Relaxed structures: Sc2TiZnN

One point defect at a time was put into Sc2TiZnN: N vacancy; H interstitial. The perfect cell has 30 atoms. Its lattice was held, and the atoms relaxed.

A neutral N vacancy in Sc2TiZnN (P4/mmm), 30-atom cell, relaxed in r2SCAN:
{"group": "C2/m", "cell": {"a": 12.014, "b": 8.713, "c": 9.349, "beta": 105.74}, "sites": [["N", "2a", 0, 0, 0], ["N", "4i", 0.1669, 0, 0.6672], ["N", "4i", 0.1677, 0.5, 0.6651], ["Sc", "2c", 0, 0, 0.5], ["Sc", "2d", 0, 0.5, 0.5], ["Sc", "4g", 0, 0.2479, 0], ["Sc", "4i", 0.1659, 0, 0.1681], ["Sc", "4i", 0.1674, 0.5, 0.1677], ["Sc", "8j", 0.167, 0.2498, 0.6659], ["Ti", "4i", 0.0842, 0, 0.8342], ["Ti", "4i", 0.0858, 0.5, 0.8289], ["Ti", "4i", 0.2493, 0.5, 0.4994], ["Zn", "4e", 0.25, 0.25, 0], ["Zn", "8j", 0.0822, 0.2513, 0.3324]]}

A neutral N vacancy in Sc2TiZnN (P4/mmm), 30-atom cell, relaxed in PBEsol:
{"group": "C2/m", "cell": {"a": 11.926, "b": 8.648, "c": 9.281, "beta": 105.75}, "sites": [["N", "2a", 0, 0, 0], ["N", "4i", 0.1671, 0, 0.6674], ["N", "4i", 0.1675, 0.5, 0.6655], ["Sc", "2c", 0, 0, 0.5], ["Sc", "2d", 0, 0.5, 0.5], ["Sc", "4g", 0, 0.2481, 0], ["Sc", "4i", 0.1659, 0, 0.1681], ["Sc", "4i", 0.1672, 0.5, 0.1674], ["Sc", "8j", 0.1671, 0.2497, 0.6662], ["Ti", "4i", 0.0846, 0, 0.8346], ["Ti", "4i", 0.0856, 0.5, 0.8289], ["Ti", "4i", 0.249, 0.5, 0.499], ["Zn", "4e", 0.25, 0.25, 0], ["Zn", "8j", 0.0823, 0.2511, 0.3327]]}

A neutral H interstitial in Sc2TiZnN (P4/mmm), 30-atom cell, relaxed in r2SCAN:
{"group": "C2/m", "cell": {"a": 12.014, "b": 8.713, "c": 9.349, "beta": 105.74}, "sites": [["H", "2b", 0, 0.5, 0], ["N", "4h", 0, 0.2498, 0.5], ["N", "8j", 0.1665, 0.2504, 0.1665], ["Sc", "2c", 0, 0, 0.5], ["Sc", "2d", 0, 0.5, 0.5], ["Sc", "4g", 0, 0.2477, 0], ["Sc", "4i", 0.167, 0, 0.1666], ["Sc", "4i", 0.1678, 0.5, 0.1681], ["Sc", "8j", 0.1661, 0.2495, 0.6675], ["Ti", "4e", 0.25, 0.25, 0], ["Ti", "8j", 0.0845, 0.2492, 0.3343], ["Zn", "4i", 0.0832, 0, 0.8338], ["Zn", "4i", 0.086, 0.5, 0.8279], ["Zn", "4i", 0.2499, 0, 0.4999]]}

A neutral H interstitial in Sc2TiZnN (P4/mmm), 30-atom cell, relaxed in PBEsol:
{"group": "C2/m", "cell": {"a": 11.926, "b": 8.648, "c": 9.281, "beta": 105.75}, "sites": [["H", "2b", 0, 0.5, 0], ["N", "4h", 0, 0.2499, 0.5], ["N", "8j", 0.1665, 0.2504, 0.1665], ["Sc", "2c", 0, 0, 0.5], ["Sc", "2d", 0, 0.5, 0.5], ["Sc", "4g", 0, 0.2475, 0], ["Sc", "4i", 0.1671, 0, 0.1667], ["Sc", "4i", 0.1679, 0.5, 0.1682], ["Sc", "8j", 0.166, 0.2496, 0.6676], ["Ti", "4e", 0.25, 0.25, 0], ["Ti", "8j", 0.0847, 0.2493, 0.3345], ["Zn", "4i", 0.0832, 0, 0.8338], ["Zn", "4i", 0.0857, 0.5, 0.8284], ["Zn", "4i", 0.2499, 0, 0.5]]}
